Computed properties of WHfS2Se2 (P-6m2)

This crystal was derived from WMoS2Se2 (P-6m2; itself made from MoSe2 by substitution) by replacing Mo by Hf.

Structure relaxed by PBE+D3(BJ) in the program GPAW. Also run on that structure: r2SCAN (VASP). Relaxed separately: LDA (VASP).

Computing times, on virtual CPUs of a shared server
Method | k-points | One run
PBE+D3(BJ) (GPAW) | 14×14×3 | 98 s on 2 CPUs
LDA (VASP) | 14×14×3 | not given
r2SCAN (VASP) | 14×14×3 | not given
One run is the wall time to compute the 6-atom cell from scratch, at fixed geometry with those k-points, plus any analysis of its bands, orbitals and charges, which differs between methods.

The density of states is a broadened average over interpolated bands, and can be 20% or more from the value at the Fermi level itself. The formation energy's elemental references include the S8 molecule.

Property | PBE+D3(BJ) | r2SCAN | LDA
Formation energy (eV/atom) | −0.919 | n/a | −0.958
Volume per atom (Å³) | 20.47 | n/a | 19.96
Density of states at E_F (states/eV per atom) | 0.18 | 0.10 | 0.21

It has no band gap in PBE+D3(BJ), and the states at the Fermi level are mainly Hf d and Se p.

The crystal is hexagonal (P-6m2). Its primitive cell in extended XYZ format, in Å:
6
Lattice="3.3715 0 0 -1.6858 2.9198 0 0 0 12.4783" pbc="T T T"
S 0 1.947 7.743
S 0 1.947 4.736
Se 1.686 0.973 1.763
Se 1.686 0.973 10.716
Hf 0 1.947 0
W 1.686 0.973 6.239